MnFe3Ga4 (R3)

MnFe3Ga4 was derived from MnFe3Si4 (R3) by replacing Si by Ga.

Structure relaxed by PBEsol in the program VASP. Also run on that structure: r2SCAN (VASP). Relaxed separately: the machine-learned potential PET-OMat-S.

Computing times, on virtual CPUs of a shared Intel Xeon server
Method | k-points | One run
PBEsol (VASP) | 8×8×8 | not given
r2SCAN (VASP) | 8×8×8 | not given
PET-OMat-S | n/a | under 1 s on 1 CPU
PBEsol+DMFT (w2dynamics) | 8×8×8 | 8.3 min on 8 CPUs
One run is the wall time to compute the 8-atom cell from scratch, at fixed geometry with those k-points, plus any analysis of its bands, orbitals and charges, which differs between methods. DMFT's k-points and times are for primitive cells, which can have fewer atoms, and one run covers its bands and all the iterations of its loop.

The formation energy's elemental references include antiferromagnetic fcc Mn. The density of states is a broadened average over interpolated bands, and can be 20% or more from the value at the Fermi level itself. The spins were started parallel, and another order may lie lower.

data_MnFe3Ga4
_symmetry_space_group_name_H-M 'R3'
_symmetry_Int_Tables_number 146
_cell_length_a 6.604
_cell_length_b 6.604
_cell_length_c 8.056
_cell_angle_alpha 90
_cell_angle_beta 90
_cell_angle_gamma 120
loop_
_atom_site_label
_atom_site_fract_x
_atom_site_fract_y
_atom_site_fract_z
Ga1 0 0 0.7065
Ga2 0.2719 0.0371 0.2493
Mn1 0 0 0.0087
Fe1 0.0702 0.6461 0.1481

Property | Method and value
Formation energy (eV/atom) | PBEsol gives −0.107, PET-OMat-S gives −0.071
Spin moment per atom (μB) | PBEsol gives 0.94, r2SCAN gives 1.19
Volume per atom (Å³) | PBEsol gives 12.68, PET-OMat-S gives 13.51
Bulk modulus (GPa) | PET-OMat-S gives 114
Density of states at E_F (states/eV per atom) | PBEsol gives 0.84, r2SCAN gives 0.53

It has no band gap in PBEsol, and the states at the Fermi level are mainly Fe d. Dynamical mean-field theory (PBEsol+DMFT in w2dynamics; U = 6.6 eV and J = 0.82 eV on Fe d; U = 6 eV and J = 0.76 eV on Mn d) describes the paramagnet at 600 K. Such results depend on U and J. The paramagnet is a metal whose carriers scatter off the localised d electrons of Mn, so no mass enhancement is given. It has unscreened d moments of up to 2.6 μB.

At 0 K, PET-OMat-S finds no imaginary vibration in a supercell of 64 atoms.